Relaxed structures: ScZr4Se8

One point defect at a time was put into ScZr4Se8: Se vacancy (3-fold site); Zr vacancy (site 1 of 2); Ar interstitial. The perfect cell has 26 atoms. Its lattice was held, and the atoms relaxed.

A neutral Se vacancy (3-fold site) in ScZr4Se8 (R-3m), 26-atom cell, relaxed in r2SCAN:
{"group": "R3m", "cell": {"a": 7.534, "c": 38.358}, "sites": [["Sc", "3a", 0, 0, 0.4995], ["Sc", "3a", 0, 0, 0], ["Se", "3a", 0, 0, 0.1244], ["Se", "3a", 0, 0, 0.3759], ["Se", "3a", 0, 0, 0.6238], ["Se", "9b", 0.0027, 0.5013, 0.8739], ["Se", "9b", 0.0036, 0.5018, 0.3739], ["Se", "9b", 0.169, 0.3379, 0.9595], ["Se", "9b", 0.1691, 0.3382, 0.4596], ["Zr", "3a", 0, 0, 0.2502], ["Zr", "3a", 0, 0, 0.7499], ["Zr", "9b", 0.0001, 0.5001, 0.7501], ["Zr", "9b", 0.1682, 0.3364, 0.5836]]}

A neutral Se vacancy (3-fold site) in ScZr4Se8 (R-3m), 26-atom cell, relaxed in PBEsol:
{"group": "R3m", "cell": {"a": 7.396, "c": 37.841}, "sites": [["Sc", "3a", 0, 0, 0], ["Sc", "3a", 0, 0, 0.5003], ["Se", "3a", 0, 0, 0.3749], ["Se", "3a", 0, 0, 0.6255], ["Se", "3a", 0, 0, 0.8745], ["Se", "9b", 0.007, 0.5035, 0.373], ["Se", "9b", 0.0074, 0.5037, 0.8731], ["Se", "9b", 0.1697, 0.3394, 0.4602], ["Se", "9b", 0.1703, 0.3406, 0.9605], ["Zr", "3a", 0, 0, 0.2501], ["Zr", "3a", 0, 0, 0.7498], ["Zr", "9b", 0.1667, 0.3334, 0.5834], ["Zr", "9b", 0.1673, 0.3346, 0.083]]}

A neutral Zr vacancy (site 1 of 2) in ScZr4Se8 (R-3m), 26-atom cell, relaxed in r2SCAN:
{"group": "R-3m", "cell": {"a": 7.534, "c": 38.358}, "sites": [["Sc", "6c", 0, 0, 0.2452], ["Se", "6c", 0, 0, 0.1256], ["Se", "6c", 0, 0, 0.3743], ["Se", "18h", 0.001, 0.5005, 0.1256], ["Se", "18h", 0.003, 0.5015, 0.6242], ["Zr", "3a", 0, 0, 0], ["Zr", "9d", 0, 0.5, 0.5], ["Zr", "9e", 0, 0.5, 0]]}

A neutral Zr vacancy (site 1 of 2) in ScZr4Se8 (R-3m), 26-atom cell, relaxed in PBEsol:
{"group": "R-3m", "cell": {"a": 7.396, "c": 37.841}, "sites": [["Sc", "6c", 0, 0, 0.2454], ["Se", "6c", 0, 0, 0.1245], ["Se", "6c", 0, 0, 0.3755], ["Se", "18h", 0.0056, 0.5028, 0.6232], ["Se", "18h", 0.0079, 0.5039, 0.1253], ["Zr", "3a", 0, 0, 0], ["Zr", "9d", 0, 0.5, 0.5], ["Zr", "9e", 0, 0.5, 0]]}

A neutral Ar interstitial in ScZr4Se8 (R-3m), 26-atom cell, relaxed in r2SCAN:
{"group": "C2/m", "cell": {"a": 13.05, "b": 7.534, "c": 13.506, "beta": 108.79}, "sites": [["Ar", "2c", 0, 0, 0.5], ["Sc", "2a", 0, 0, 0], ["Sc", "2d", 0, 0.5, 0.5], ["Se", "4i", 0.1216, 0.5, 0.8854], ["Se", "4i", 0.1265, 0.5, 0.3749], ["Se", "4i", 0.1286, 0, 0.355], ["Se", "4i", 0.1298, 0, 0.8824], ["Se", "8j", 0.1213, 0.2618, 0.1114], ["Se", "8j", 0.1338, 0.2663, 0.6386], ["Zr", "4i", 0.2435, 0, 0.2248], ["Zr", "4i", 0.2474, 0.5, 0.2444], ["Zr", "8j", 0.0008, 0.2515, 0.7583]]}

A neutral Ar interstitial in ScZr4Se8 (R-3m), 26-atom cell, relaxed in PBEsol:
{"group": "C2/m", "cell": {"a": 12.811, "b": 7.396, "c": 13.317, "beta": 108.7}, "sites": [["Ar", "2c", 0, 0, 0.5], ["Sc", "2a", 0, 0, 0], ["Sc", "2d", 0, 0.5, 0.5], ["Se", "4i", 0.1227, 0.5, 0.8899], ["Se", "4i", 0.1285, 0.5, 0.3769], ["Se", "4i", 0.1301, 0, 0.3573], ["Se", "4i", 0.1329, 0, 0.8856], ["Se", "8j", 0.1206, 0.2657, 0.1081], ["Se", "8j", 0.1347, 0.2661, 0.637], ["Zr", "4i", 0.242, 0, 0.2224], ["Zr", "4i", 0.2475, 0.5, 0.2443], ["Zr", "8j", 0.0014, 0.2512, 0.759]]}
